Relaxed structures: AgAuS2

In AgAuS2, one Ag atom in 9 was replaced by Cu, Zn or Cd. All runs used one cell of 36 atoms, in which the atoms and the lattice relaxed.

AgAuS2 (P-1), relaxed in r2SCAN:
{"group": "P-1", "cell": {"a": 3.524, "b": 4.316, "c": 6.502, "alpha": 71.25, "beta": 74.28, "gamma": 65.92}, "sites": [["Ag", "1a", 0, 0, 0], ["Au", "1h", 0.5, 0.5, 0.5], ["S", "2i", 0.1542, 0.4322, 0.2593]]}

AgAuS2 (P-1), relaxed in PBEsol:
{"group": "P-1", "cell": {"a": 3.531, "b": 4.141, "c": 6.274, "alpha": 74.66, "beta": 73.69, "gamma": 64.83}, "sites": [["Ag", "1a", 0, 0, 0], ["Au", "1h", 0.5, 0.5, 0.5], ["S", "2i", 0.1638, 0.4229, 0.2486]]}

Cu substituting for Ag in AgAuS2 (P-1), 1 in 9, relaxed in r2SCAN:
{"group": "P-1", "cell": {"a": 8.918, "b": 9.579, "c": 10.791, "alpha": 104.66, "beta": 98.49, "gamma": 117.16}, "sites": [["Ag", "2i", 0.1136, 0.6686, 0.4456], ["Ag", "2i", 0.2292, 0.3402, 0.8888], ["Ag", "2i", 0.3299, 0.999, 0.329], ["Ag", "2i", 0.4408, 0.6681, 0.7779], ["Au", "1b", 0, 0, 0.5], ["Au", "2i", 0.1026, 0.6678, 0.9432], ["Au", "2i", 0.2227, 0.3329, 0.3885], ["Au", "2i", 0.3277, 0.0015, 0.8339], ["Au", "2i", 0.4432, 0.6656, 0.2766], ["Cu", "1a", 0, 0, 0], ["S", "2i", 0.0268, 0.6293, 0.1387], ["S", "2i", 0.0766, 0.0342, 0.3035], ["S", "2i", 0.1416, 0.2983, 0.5834], ["S", "2i", 0.1865, 0.7034, 0.7494], ["S", "2i", 0.2272, 0.9655, 0.0229], ["S", "2i", 0.3048, 0.3675, 0.1941], ["S", "2i", 0.3662, 0.6314, 0.4729], ["S", "2i", 0.4173, 0.0361, 0.6419], ["S", "2i", 0.4793, 0.3002, 0.9195]]}

Cu substituting for Ag in AgAuS2 (P-1), 1 in 9, relaxed in PBEsol:
{"group": "P-1", "cell": {"a": 8.93, "b": 9.574, "c": 10.35, "alpha": 62.92, "beta": 79.35, "gamma": 62.54}, "sites": [["Ag", "2i", 0.1105, 0.6635, 0.8876], ["Ag", "2i", 0.226, 0.3273, 0.7792], ["Ag", "2i", 0.3308, 0.0003, 0.6702], ["Ag", "2i", 0.4444, 0.6685, 0.5549], ["Au", "1b", 0, 0, 0.5], ["Au", "2i", 0.1106, 0.6687, 0.3869], ["Au", "2i", 0.2223, 0.336, 0.2756], ["Au", "2i", 0.3274, 0.0011, 0.1667], ["Au", "2i", 0.4367, 0.6674, 0.0572], ["Cu", "1a", 0, 0, 0], ["S", "2i", 0.0463, 0.0245, 0.7068], ["S", "2i", 0.0613, 0.6434, 0.1827], ["S", "2i", 0.1592, 0.6941, 0.5914], ["S", "2i", 0.175, 0.3081, 0.0721], ["S", "2i", 0.2614, 0.9718, 0.97], ["S", "2i", 0.2688, 0.3618, 0.4807], ["S", "2i", 0.3833, 0.0294, 0.367], ["S", "2i", 0.3949, 0.6375, 0.8526], ["S", "2i", 0.4893, 0.6952, 0.2591]]}

Zn substituting for Ag in AgAuS2 (P-1), 1 in 9, relaxed in r2SCAN:
{"group": "P-1", "cell": {"a": 9.045, "b": 9.653, "c": 10.644, "alpha": 65.19, "beta": 80.04, "gamma": 62.35}, "sites": [["Ag", "2i", 0.116, 0.6483, 0.8832], ["Ag", "2i", 0.2259, 0.3344, 0.7777], ["Ag", "2i", 0.3341, 0.9971, 0.6662], ["Ag", "2i", 0.4462, 0.6633, 0.5535], ["Au", "1b", 0, 0, 0.5], ["Au", "2i", 0.109, 0.6674, 0.3892], ["Au", "2i", 0.2235, 0.3391, 0.2739], ["Au", "2i", 0.3258, 0.0022, 0.168], ["Au", "2i", 0.4352, 0.6662, 0.0581], ["S", "2i", 0.0478, 0.0322, 0.6982], ["S", "2i", 0.0584, 0.6403, 0.1907], ["S", "2i", 0.1593, 0.6989, 0.5857], ["S", "2i", 0.1743, 0.3042, 0.079], ["S", "2i", 0.2655, 0.967, 0.9745], ["S", "2i", 0.2689, 0.3672, 0.4741], ["S", "2i", 0.3798, 0.0387, 0.3602], ["S", "2i", 0.3958, 0.6311, 0.8593], ["S", "2i", 0.4869, 0.7006, 0.2537], ["Zn", "1a", 0, 0, 0]]}

Zn substituting for Ag in AgAuS2 (P-1), 1 in 9, relaxed in PBEsol:
{"group": "P-1", "cell": {"a": 8.961, "b": 9.584, "c": 10.384, "alpha": 62.88, "beta": 79.21, "gamma": 62.65}, "sites": [["Ag", "2i", 0.1144, 0.6545, 0.8837], ["Ag", "2i", 0.2258, 0.3321, 0.7797], ["Ag", "2i", 0.3345, 0.9986, 0.6677], ["Ag", "2i", 0.4451, 0.6656, 0.5534], ["Au", "1b", 0, 0, 0.5], ["Au", "2i", 0.1093, 0.6665, 0.3897], ["Au", "2i", 0.2239, 0.3391, 0.2732], ["Au", "2i", 0.3268, 0.001, 0.1683], ["Au", "2i", 0.4369, 0.6655, 0.0585], ["S", "2i", 0.0496, 0.0279, 0.7032], ["S", "2i", 0.0576, 0.6454, 0.1849], ["S", "2i", 0.1604, 0.6935, 0.5916], ["S", "2i", 0.173, 0.3082, 0.0734], ["S", "2i", 0.2686, 0.9707, 0.969], ["S", "2i", 0.271, 0.361, 0.4799], ["S", "2i", 0.3799, 0.0332, 0.3664], ["S", "2i", 0.3949, 0.6377, 0.8532], ["S", "2i", 0.4896, 0.6946, 0.26], ["Zn", "1a", 0, 0, 0]]}

Zn substituting for Ag in AgAuS2 (P-1), 1 in 9, relaxed in HSE06:
{"group": "P-1", "cell": {"a": 9.058, "b": 9.576, "c": 11.107, "alpha": 104.27, "beta": 95.81, "gamma": 116.83}, "sites": [["Ag", "2i", 0.1083, 0.6621, 0.4445], ["Ag", "2i", 0.2383, 0.3551, 0.8887], ["Ag", "2i", 0.3316, 0.998, 0.334], ["Ag", "2i", 0.4355, 0.6625, 0.7712], ["Au", "1b", 0, 0, 0.5], ["Au", "2i", 0.1013, 0.667, 0.9422], ["Au", "2i", 0.2233, 0.3322, 0.3894], ["Au", "2i", 0.327, 0.0031, 0.8317], ["Au", "2i", 0.4401, 0.6621, 0.2759], ["S", "2i", 0.0159, 0.6223, 0.1302], ["S", "2i", 0.0893, 0.0401, 0.3121], ["S", "2i", 0.1325, 0.2927, 0.5761], ["S", "2i", 0.1944, 0.7091, 0.7553], ["S", "2i", 0.224, 0.9611, 0.0171], ["S", "2i", 0.3143, 0.3694, 0.2022], ["S", "2i", 0.3538, 0.6242, 0.4645], ["S", "2i", 0.4271, 0.0457, 0.649], ["S", "2i", 0.4693, 0.2965, 0.9105], ["Zn", "1a", 0, 0, 0]]}

Cd substituting for Ag in AgAuS2 (P-1), 1 in 9, relaxed in r2SCAN:
36
Lattice="-6.229 -1.7644 6.4384 3.8353 8.8468 -0.1879 -5.305 7.0879 -5.8757" pbc="T T T"
S -3.278 8.814 -4.433
S -3.277 12.379 -4.423
Au 1.178 12.391 -3.127
Au -2.642 7.08 -2.935
Au -2.704 10.603 -2.944
Au -2.656 14.146 -2.936
Au -6.49 8.864 -2.746
S 1.774 10.609 -1.644
S -2.043 5.315 -1.454
S -2.057 8.853 -1.458
S -2.053 12.362 -1.484
S -5.882 7.081 -1.27
S -5.894 10.629 -1.275
S -5.873 14.17 -1.298
Cd -0.003 0.003 0
Ag -0.013 3.713 -0.002
Ag -0.022 7.066 -0.005
Ag -3.869 1.802 0.189
Ag -3.851 5.361 0.186
Ag -3.856 8.808 0.187
Ag -3.843 12.368 0.181
Ag -7.685 7.105 0.376
Ag -7.696 10.459 0.373
S -1.814 3.542 1.649
S -1.824 7.089 1.643
S -1.833 0 1.673
S -5.65 5.316 1.831
S -5.664 8.855 1.827
S -5.655 1.808 1.857
S -9.483 3.562 2.017
Au -1.217 5.307 3.12
Au -5.05 0.024 3.31
Au -5.004 3.567 3.317
Au -5.065 7.09 3.307
S -4.43 1.791 4.797
S -4.43 5.356 4.805

Cd substituting for Ag in AgAuS2 (P-1), 1 in 9, relaxed in PBEsol:
36
Lattice="-6.1285 -1.7556 6.3729 3.7162 8.8351 -0.2325 -5.0867 7.0891 -5.6776" pbc="T T T"
S -3.157 8.818 -4.317
S -3.169 12.38 -4.317
Au 1.169 12.38 -3.072
Au -2.522 7.084 -2.828
Au -2.596 10.607 -2.841
Au -2.556 14.146 -2.836
Au -6.28 8.866 -2.599
S 1.747 10.597 -1.605
S -1.932 5.314 -1.359
S -1.947 8.861 -1.359
S -1.939 12.365 -1.394
S -5.65 14.165 -1.178
S -5.662 7.089 -1.133
S -5.674 10.637 -1.142
Cd 3.711 8.836 -0.234
Ag -0.024 3.676 0
Ag -0.027 7.047 0.009
Ag -3.762 1.789 0.247
Ag -3.753 5.353 0.226
Ag -3.754 8.816 0.236
Ag -3.746 12.38 0.213
Ag -7.484 7.122 0.451
Ag -7.482 10.491 0.461
S -1.858 0.003 1.64
S -1.832 3.532 1.603
S -1.847 7.079 1.596
S -5.56 5.307 1.821
S -5.575 8.856 1.82
S -5.568 1.804 1.855
S -9.255 3.573 2.065
Au -1.227 5.302 3.06
Au -1.235 8.857 3.065
Au -4.911 3.562 3.303
Au -4.986 7.085 3.289
S -4.337 1.788 4.778
S -4.353 5.351 4.779
